Sr4MnO6 (R-3c)

The starting structure is that of Sr4PtO6 (R-3c), with Pt replaced by Mn.

VASP relaxed the atoms and the lattice in PBE+U, with PBE PAW potentials (O, Mn_pv, Sr_sv), a 520 eV cutoff, Gaussian smearing of 0.05 eV, U = 3.9 eV on Mn d and 3×3×3 k-points along the computed cell's own vectors. r2SCAN was run once at that geometry, with no U, from the same starting spins. The spins are collinear and spin–orbit coupling is left out, so no moment has an orbital part. An atom's moment is the part within a sphere round it, so the atoms' moments needn't add up to the cell's. In a test, such moments on V to Ni lay typically 0.2 to 0.4 μB from measured ordered moments. In a test, a search of spin orders like the one below ended with antiparallel spins for three in four known antiferromagnets, and with parallel ones for seven in eight ferromagnets.

Computing times, on virtual CPUs of a shared Intel Xeon server
Method | k-points | Work | Runs | Total CPU time
PBE+U (VASP) | 3×3×3 | 1 cell of 22 atoms, relaxed | 3 | 25 min
r2SCAN (VASP) | 3×3×3 | 1 cell of 22 atoms, fixed geometry | 1 | 22 min
A total includes any relaxation, mostly from another method's geometry, and further runs for band edges, spin states, other properties or references, whose cells and meshes can differ.

The PBE+U formation energy is against the pure elements, each relaxed by the same method but with no U on Mn. It includes the fitted corrections of Wang et al. (2021) that the Materials Project uses: −0.687 eV for each O and −1.668 eV for each Mn. In a test on known compounds, such values lay typically 0.05 eV per atom from measured enthalpies, and over 0.18 in one case of ten. It doesn't show whether the crystal is stable against other compounds.

The crystal is trigonal (R-3c). Its 22-atom cell in JSON:
{"lattice_angstrom": [[4.8721, 2.8129, 3.9928], [-4.8721, 2.8129, 3.9928], [0.0, -5.6258, 3.9928]], "species": ["O", "O", "O", "O", "O", "O", "O", "O", "O", "O", "O", "O", "Mn", "Mn", "Sr", "Sr", "Sr", "Sr", "Sr", "Sr", "Sr", "Sr"], "fractional": [[0.7744, 0.4429, 0.5712], [0.5712, 0.7744, 0.4429], [0.4429, 0.5712, 0.7744], [0.0571, 0.7256, 0.9288], [0.9288, 0.0571, 0.7256], [0.7256, 0.9288, 0.0571], [0.2256, 0.5571, 0.4288], [0.4288, 0.2256, 0.5571], [0.5571, 0.4288, 0.2256], [0.9429, 0.2744, 0.0712], [0.2744, 0.0712, 0.9429], [0.0712, 0.9429, 0.2744], [0.5, 0.5, 0.5], [0.0, 0.0, 0.0], [0.1188, 0.3812, 0.75], [0.75, 0.1188, 0.3812], [0.3812, 0.75, 0.1188], [0.8812, 0.6188, 0.25], [0.25, 0.8812, 0.6188], [0.6188, 0.25, 0.8812], [0.75, 0.75, 0.75], [0.25, 0.25, 0.25]]}

Spin moments in μB, in the same order of atoms:
PBE+U: −0.04 −0.04 −0.04 −0.04 −0.04 −0.04 −0.04 −0.04 −0.04 −0.04 −0.04 −0.04 3.17 3.17 0.00 0.00 0.00 0.00 0.00 0.00 0.01 0.01
r2SCAN: 0.00 0.00 0.00 0.00 0.00 0.00 0.00 0.00 0.00 0.00 0.00 0.00 2.91 2.91 0.00 0.00 0.00 0.00 0.00 0.00 0.00 0.00

Net spin moment of the 22-atom cell: PBE+U gives 6.00 μB, r2SCAN gives 5.99 μB
Formation energy: PBE+U gives −2.824 eV/atom
Volume: PBE+U gives 14.92 Å³ per atom

In PBE+U the state given has parallel spins, and a gap at the computed k-points. Its spins started with sizes of 5 μB on Mn. The crystal was first relaxed from a start with parallel spins, and one other pattern of signs was then tried at that geometry. The first state is the one given. The other had antiparallel spins that cancel, and lay within 1 meV per atom of Mn of it, above or below. So small a difference leaves the true order open. The relaxation kept the symmetry of the atoms and their starting spins. Any distortions of under 0.02 Å were then averaged out.